Relaxed structures: Gd3RbTl2S6

In Gd3RbTl2S6, every Tl atom was replaced by Na or K. Each began in the structure of Gd3RbTl2S6, and the atoms and the lattice relaxed within its symmetry.

Gd3RbNa2S6 (C2/m), spin-polarized, relaxed in r2SCAN:
{"group": "C2/m", "cell": {"a": 7.051, "b": 12.209, "c": 7.429, "beta": 108.41}, "sites": [["Gd", "2d", 0, 0.5, 0.5], ["Gd", "4h", 0, 0.1662, 0.5], ["Na", "4g", 0, 0.3325, 0], ["Rb", "2a", 0, 0, 0], ["S", "4i", 0.2464, 0, 0.7129], ["S", "8j", 0.2332, 0.3288, 0.7139]]}

Gd3RbNa2S6 (C2/m), spin-polarized, relaxed in HSE06:
{"group": "C2/m", "cell": {"a": 7.053, "b": 12.214, "c": 7.45, "beta": 108.35}, "sites": [["Gd", "2d", 0, 0.5, 0.5], ["Gd", "4h", 0, 0.1663, 0.5], ["Na", "4g", 0, 0.3325, 0], ["Rb", "2a", 0, 0, 0], ["S", "4i", 0.2455, 0, 0.712], ["S", "8j", 0.2331, 0.329, 0.7131]]}

Gd3RbK2S6 (C2/m), spin-polarized, relaxed in r2SCAN:
{"group": "C2/m", "cell": {"a": 7.1, "b": 12.297, "c": 7.808, "beta": 107.64}, "sites": [["Gd", "2d", 0, 0.5, 0.5], ["Gd", "4h", 0, 0.1666, 0.5], ["K", "4g", 0, 0.3333, 0], ["Rb", "2a", 0, 0, 0], ["S", "4i", 0.2361, 0, 0.7002], ["S", "8j", 0.2321, 0.3319, 0.7005]]}

Gd3RbK2S6 (C2/m), spin-polarized, relaxed in HSE06:
{"group": "C2/m", "cell": {"a": 7.107, "b": 12.31, "c": 7.824, "beta": 107.62}, "sites": [["Gd", "2d", 0, 0.5, 0.5], ["Gd", "4h", 0, 0.1666, 0.5], ["K", "4g", 0, 0.3333, 0], ["Rb", "2a", 0, 0, 0], ["S", "4i", 0.2357, 0, 0.6995], ["S", "8j", 0.232, 0.3321, 0.6999]]}
